Relaxed structures: SiGe7

A uniaxial stress strained SiGe7 along [110]. Positive strain is tensile. Indices refer to the conventional cell of the ordered crystal (P-4m2). On the cubic axes of the simpler crystal in which Ge and Si aren't told apart, [110] is of the type <100>. The atoms and the rest of the lattice relaxed, so that the only stress is the imposed one.

SiGe7 (P-4m2), relaxed in HISS (our DFT code):
{"group": "P-4m2", "cell": {"a": 3.967, "c": 11.228}, "sites": [["Ge", "1c", 0.5, 0.5, 0.5], ["Ge", "2e", 0, 0, 0.2478], ["Ge", "2g", 0, 0.5, 0.3739], ["Ge", "2g", 0, 0.5, 0.8788], ["Si", "1b", 0.5, 0.5, 0]]}

SiGe7 (P-4m2), -1% uniaxial strain along [110], relaxed in HSE06 (our DFT code):
{"group": "C222", "cell": {"a": 5.6, "b": 5.671, "c": 11.305}, "sites": [["Ge", "2c", 0, 0.5, 0.5], ["Ge", "4i", 0, 0, 0.2476], ["Ge", "4k", 0.25, 0.25, 0.3737], ["Ge", "4k", 0.25, 0.25, 0.8791], ["Si", "2b", 0, 0.5, 0]]}

SiGe7 (P-4m2), -1% uniaxial strain along [110], relaxed in PBEsol (our DFT code):
{"group": "C222", "cell": {"a": 5.592, "b": 5.664, "c": 11.266}, "sites": [["Ge", "2c", 0, 0.5, 0.5], ["Ge", "4i", 0, 0, 0.2475], ["Ge", "4k", 0.25, 0.25, 0.3737], ["Ge", "4k", 0.25, 0.25, 0.8793], ["Si", "2b", 0, 0.5, 0]]}

SiGe7 (P-4m2), -1% uniaxial strain along [110], relaxed in r2SCAN (our DFT code):
{"group": "C222", "cell": {"a": 5.591, "b": 5.662, "c": 11.282}, "sites": [["Ge", "2c", 0, 0.5, 0.5], ["Ge", "4i", 0, 0, 0.2477], ["Ge", "4k", 0.25, 0.25, 0.3738], ["Ge", "4k", 0.25, 0.25, 0.8791], ["Si", "2b", 0, 0.5, 0]]}

SiGe7 (P-4m2), -1% uniaxial strain along [110], relaxed in LDA (VASP):
{"group": "C222", "cell": {"a": 5.575, "b": 5.647, "c": 11.231}, "sites": [["Ge", "2c", 0, 0.5, 0.5], ["Ge", "4i", 0, 0, 0.2476], ["Ge", "4k", 0.25, 0.25, 0.3737], ["Ge", "4k", 0.25, 0.25, 0.8792], ["Si", "2b", 0, 0.5, 0]]}

SiGe7 (P-4m2), -2% uniaxial strain along [110], relaxed in HSE06 (our DFT code):
{"group": "C222", "cell": {"a": 5.543, "b": 5.687, "c": 11.336}, "sites": [["Ge", "2c", 0, 0.5, 0.5], ["Ge", "4i", 0, 0, 0.2476], ["Ge", "4k", 0.25, 0.25, 0.3737], ["Ge", "4k", 0.25, 0.25, 0.8791], ["Si", "2b", 0, 0.5, 0]]}

SiGe7 (P-4m2), -2% uniaxial strain along [110], relaxed in PBEsol (our DFT code):
{"group": "C222", "cell": {"a": 5.536, "b": 5.681, "c": 11.301}, "sites": [["Ge", "2c", 0, 0.5, 0.5], ["Ge", "4i", 0, 0, 0.2475], ["Ge", "4k", 0.25, 0.25, 0.3737], ["Ge", "4k", 0.25, 0.25, 0.8792], ["Si", "2b", 0, 0.5, 0]]}

SiGe7 (P-4m2), -2% uniaxial strain along [110], relaxed in r2SCAN (our DFT code):
{"group": "C222", "cell": {"a": 5.535, "b": 5.677, "c": 11.314}, "sites": [["Ge", "2c", 0, 0.5, 0.5], ["Ge", "4i", 0, 0, 0.2477], ["Ge", "4k", 0.25, 0.25, 0.3738], ["Ge", "4k", 0.25, 0.25, 0.879], ["Si", "2b", 0, 0.5, 0]]}

SiGe7 (P-4m2), -2% uniaxial strain along [110], relaxed in LDA (VASP):
{"group": "C222", "cell": {"a": 5.519, "b": 5.665, "c": 11.268}, "sites": [["Ge", "2c", 0, 0.5, 0.5], ["Ge", "4i", 0, 0, 0.2476], ["Ge", "4k", 0.25, 0.25, 0.3737], ["Ge", "4k", 0.25, 0.25, 0.8792], ["Si", "2b", 0, 0.5, 0]]}

SiGe7 (P-4m2), -2% uniaxial strain along [110], relaxed in HISS (our DFT code):
{"group": "C222", "cell": {"a": 5.498, "b": 5.64, "c": 11.288}, "sites": [["Ge", "2c", 0, 0.5, 0.5], ["Ge", "4i", 0, 0, 0.2478], ["Ge", "4k", 0.25, 0.25, 0.3739], ["Ge", "4k", 0.25, 0.25, 0.8788], ["Si", "2b", 0, 0.5, 0]]}

SiGe7 (P-4m2), -3% uniaxial strain along [110], relaxed in HSE06 (our DFT code):
{"group": "C222", "cell": {"a": 5.487, "b": 5.703, "c": 11.369}, "sites": [["Ge", "2c", 0, 0.5, 0.5], ["Ge", "4i", 0, 0, 0.2476], ["Ge", "4k", 0.25, 0.25, 0.3737], ["Ge", "4k", 0.25, 0.25, 0.8791], ["Si", "2b", 0, 0.5, 0]]}

SiGe7 (P-4m2), -3% uniaxial strain along [110], relaxed in PBEsol (our DFT code):
{"group": "C222", "cell": {"a": 5.479, "b": 5.702, "c": 11.345}, "sites": [["Ge", "2c", 0, 0.5, 0.5], ["Ge", "4i", 0, 0, 0.2475], ["Ge", "4k", 0.25, 0.25, 0.3737], ["Ge", "4k", 0.25, 0.25, 0.8793], ["Si", "2b", 0, 0.5, 0]]}

SiGe7 (P-4m2), -3% uniaxial strain along [110], relaxed in r2SCAN (our DFT code):
{"group": "C222", "cell": {"a": 5.478, "b": 5.694, "c": 11.347}, "sites": [["Ge", "2c", 0, 0.5, 0.5], ["Ge", "4i", 0, 0, 0.2477], ["Ge", "4k", 0.25, 0.25, 0.3738], ["Ge", "4k", 0.25, 0.25, 0.879], ["Si", "2b", 0, 0.5, 0]]}

SiGe7 (P-4m2), -3% uniaxial strain along [110], relaxed in LDA (VASP):
{"group": "C222", "cell": {"a": 5.463, "b": 5.685, "c": 11.312}, "sites": [["Ge", "2c", 0, 0.5, 0.5], ["Ge", "4i", 0, 0, 0.2476], ["Ge", "4k", 0.25, 0.25, 0.3738], ["Ge", "4k", 0.25, 0.25, 0.8792], ["Si", "2b", 0, 0.5, 0]]}

SiGe7 (P-4m2), -3% uniaxial strain along [110], relaxed in HISS (our DFT code):
{"group": "C222", "cell": {"a": 5.442, "b": 5.657, "c": 11.32}, "sites": [["Ge", "2c", 0, 0.5, 0.5], ["Ge", "4i", 0, 0, 0.2478], ["Ge", "4k", 0.25, 0.25, 0.3739], ["Ge", "4k", 0.25, 0.25, 0.8788], ["Si", "2b", 0, 0.5, 0]]}

SiGe7 (P-4m2), -3% uniaxial strain along [110], other dimensions held, relaxed in HSE06 (our DFT code):
{"group": "C222", "cell": {"a": 5.487, "b": 5.657, "c": 11.274}, "sites": [["Ge", "2c", 0, 0.5, 0.5], ["Ge", "4i", 0, 0, 0.2476], ["Ge", "4k", 0.25, 0.25, 0.3738], ["Ge", "4k", 0.25, 0.25, 0.8791], ["Si", "2b", 0, 0.5, 0]]}

SiGe7 (P-4m2), -3% uniaxial strain along [110], other dimensions held, relaxed in PBEsol (our DFT code):
{"group": "C222", "cell": {"a": 5.479, "b": 5.649, "c": 11.233}, "sites": [["Ge", "2c", 0, 0.5, 0.5], ["Ge", "4i", 0, 0, 0.2475], ["Ge", "4k", 0.25, 0.25, 0.3737], ["Ge", "4k", 0.25, 0.25, 0.8792], ["Si", "2b", 0, 0.5, 0]]}

SiGe7 (P-4m2), -3% uniaxial strain along [110], other dimensions held, relaxed in r2SCAN (our DFT code):
{"group": "C222", "cell": {"a": 5.478, "b": 5.647, "c": 11.251}, "sites": [["Ge", "2c", 0, 0.5, 0.5], ["Ge", "4i", 0, 0, 0.2477], ["Ge", "4k", 0.25, 0.25, 0.3738], ["Ge", "4k", 0.25, 0.25, 0.879], ["Si", "2b", 0, 0.5, 0]]}

SiGe7 (P-4m2), -3% uniaxial strain along [110], other dimensions held, relaxed in LDA (VASP):
{"group": "C222", "cell": {"a": 5.463, "b": 5.632, "c": 11.198}, "sites": [["Ge", "2c", 0, 0.5, 0.5], ["Ge", "4i", 0, 0, 0.2476], ["Ge", "4k", 0.25, 0.25, 0.3738], ["Ge", "4k", 0.25, 0.25, 0.8792], ["Si", "2b", 0, 0.5, 0]]}

SiGe7 (P-4m2), -3% uniaxial strain along [110], other dimensions held, relaxed in HISS (our DFT code):
{"group": "C222", "cell": {"a": 5.442, "b": 5.61, "c": 11.228}, "sites": [["Ge", "2c", 0, 0.5, 0.5], ["Ge", "4i", 0, 0, 0.2478], ["Ge", "4k", 0.25, 0.25, 0.3739], ["Ge", "4k", 0.25, 0.25, 0.8788], ["Si", "2b", 0, 0.5, 0]]}
